La2PdCu (Amm2)

The starting structure is a calculated one from the Open Quantum Materials Database.

Method
VASP relaxed the cell in r2SCAN, with PBE PAW potentials (Cu, Pd, La), a 500 eV cutoff, Gaussian smearing of 0.1 eV. That geometry also served for vdW-DF2 (VASP). A copy was also relaxed with PBEsol (Quantum ESPRESSO) and the machine-learned potential PET-OMat-S.

Computing times, on virtual CPUs of a shared Intel Xeon server
Method | k-points | One run
r2SCAN (VASP) | 8×10×10 | not given
PBEsol (Quantum ESPRESSO) | 8×10×10 | 2.8 min on 8 CPUs
vdW-DF2 (VASP) | 8×10×10 | not given
PET-OMat-S | n/a | under 1 s on 1 CPU
One run is the wall time to compute the 4-atom cell from scratch, at fixed geometry with those k-points, plus any analysis of its bands, orbitals and charges, which differs between methods.

The Fermi velocity is from interpolated bands, which at times puts it 10 to 20% too low. vdW-DF2 is the second nonlocal van der Waals functional, made for molecules. The density of states is a broadened average over interpolated bands, and can be 20% or more from the value at the Fermi level itself.

Structure
The crystal is orthorhombic (Amm2). Its primitive cell in JSON:
{"lattice_angstrom": [[4.6378, 0.0, 0.0], [0.0, 1.9902, 5.524], [0.0, -1.9902, 5.524]], "species": ["Cu", "Pd", "La", "La"], "fractional": [[0.5, 0.4389, 0.4389], [0.0, 0.2886, 0.2886], [0.0, 0.999, 0.999], [0.5, 0.7283, 0.7283]]}

Properties
Property | r2SCAN | PBEsol | PET-OMat-S | vdW-DF2
Formation energy (eV/atom) | −0.506 | −0.442 | −0.500 | n/a
Volume per atom (Å³) | 25.49 | 24.31 | 25.66 | n/a
Bulk modulus (GPa) | n/a | n/a | 55 | n/a
Density of states at E_F (states/eV per atom) | 0.94 | 1.01 | n/a | 1.06
Mean Fermi velocity (10⁵ m/s) | 3.5 | 3.1 | n/a | 3.1

It has no band gap in r2SCAN. r2SCAN in the program GPAW has no result, as it didn't converge within the allowed steps.

Stability
At 0 K, PET-OMat-S finds no imaginary vibration in a supercell of 32 atoms.